Relaxed structures: MgMoN2

In MgMoN2, one Mo atom in 8 was replaced by V or In. All runs used one cell of 32 atoms, in which the atoms and the lattice relaxed.

V substituting for Mo in MgMoN2 (P63/mmc), 1 in 8, relaxed in r2SCAN (our DFT code):
{"group": "P-6m2", "cell": {"a": 5.814, "c": 10.469}, "sites": [["Mg", "2h", "1/3", "2/3", 0.2475], ["Mg", "6n", 0.3318, 0.1659, 0.2474], ["Mo", "1f", "2/3", "1/3", 0.5], ["Mo", "3j", 0.001, 0.5005, 0], ["Mo", "3k", 0.1667, 0.3334, 0.5], ["N", "2g", 0, 0, 0.3775], ["N", "2i", "2/3", "1/3", 0.1219], ["N", "6n", 0.0001, 0.5001, 0.3772], ["N", "6n", 0.1648, 0.3296, 0.1198], ["V", "1a", 0, 0, 0]]}

V substituting for Mo in MgMoN2 (P63/mmc), 1 in 8, relaxed in PBEsol (VASP):
{"group": "P-6m2", "cell": {"a": 5.793, "c": 10.448}, "sites": [["Mg", "2h", "1/3", "2/3", 0.2474], ["Mg", "6n", 0.3317, 0.1659, 0.2474], ["Mo", "1f", "2/3", "1/3", 0.5], ["Mo", "3j", 0.0008, 0.5004, 0], ["Mo", "3k", 0.1667, 0.3334, 0.5], ["N", "2g", 0, 0, 0.378], ["N", "2i", "2/3", "1/3", 0.1213], ["N", "6n", 0.0001, 0.5001, 0.3777], ["N", "6n", 0.1648, 0.3295, 0.1193], ["V", "1a", 0, 0, 0]]}

V substituting for Mo in MgMoN2 (P63/mmc), 1 in 8, relaxed in r2SCAN-L (VASP):
{"group": "P-6m2", "cell": {"a": 5.826, "c": 10.463}, "sites": [["Mg", "2h", "1/3", "2/3", 0.2472], ["Mg", "6n", 0.3317, 0.1658, 0.2472], ["Mo", "1f", "2/3", "1/3", 0.5], ["Mo", "3j", 0.0009, 0.5004, 0], ["Mo", "3k", 0.1667, 0.3334, 0.5], ["N", "2g", 0, 0, 0.3766], ["N", "2i", "2/3", "1/3", 0.1228], ["N", "6n", 0.0002, 0.5001, 0.3762], ["N", "6n", 0.1647, 0.3294, 0.1206], ["V", "1a", 0, 0, 0]]}

In substituting for Mo in MgMoN2 (P63/mmc), 1 in 8, relaxed in r2SCAN (our DFT code):
{"group": "P-6m2", "cell": {"a": 5.9, "c": 10.504}, "sites": [["In", "1a", 0, 0, 0], ["Mg", "2h", "1/3", "2/3", 0.2529], ["Mg", "6n", 0.3337, 0.1669, 0.2486], ["Mo", "1f", "2/3", "1/3", 0.5], ["Mo", "3j", 0.0062, 0.5031, 0], ["Mo", "3k", 0.1665, 0.3329, 0.5], ["N", "2g", 0, 0, 0.3777], ["N", "2i", "2/3", "1/3", 0.1203], ["N", "6n", 0.1746, 0.3492, 0.1255], ["N", "6n", 0.5007, 0.0014, 0.3786]]}

In substituting for Mo in MgMoN2 (P63/mmc), 1 in 8, relaxed in PBEsol (VASP):
{"group": "P-6m2", "cell": {"a": 5.88, "c": 10.482}, "sites": [["In", "1a", 0, 0, 0], ["Mg", "2h", "1/3", "2/3", 0.2534], ["Mg", "6n", 0.3336, 0.1668, 0.2483], ["Mo", "1f", "2/3", "1/3", 0.5], ["Mo", "3j", 0.0057, 0.5028, 0], ["Mo", "3k", 0.1664, 0.3329, 0.5], ["N", "2g", 0, 0, 0.3783], ["N", "2i", "2/3", "1/3", 0.1198], ["N", "6n", 0.1751, 0.3501, 0.1253], ["N", "6n", 0.5008, 0.0015, 0.3792]]}

In substituting for Mo in MgMoN2 (P63/mmc), 1 in 8, relaxed in r2SCAN-L (VASP):
{"group": "P-6m2", "cell": {"a": 5.91, "c": 10.499}, "sites": [["In", "1a", 0, 0, 0], ["Mg", "2h", "1/3", "2/3", 0.2531], ["Mg", "6n", 0.3337, 0.1669, 0.2485], ["Mo", "1f", "2/3", "1/3", 0.5], ["Mo", "3j", 0.006, 0.503, 0], ["Mo", "3k", 0.1664, 0.3329, 0.5], ["N", "2g", 0, 0, 0.3767], ["N", "2i", "2/3", "1/3", 0.1212], ["N", "6n", 0.1745, 0.349, 0.1265], ["N", "6n", 0.5007, 0.0015, 0.3776]]}
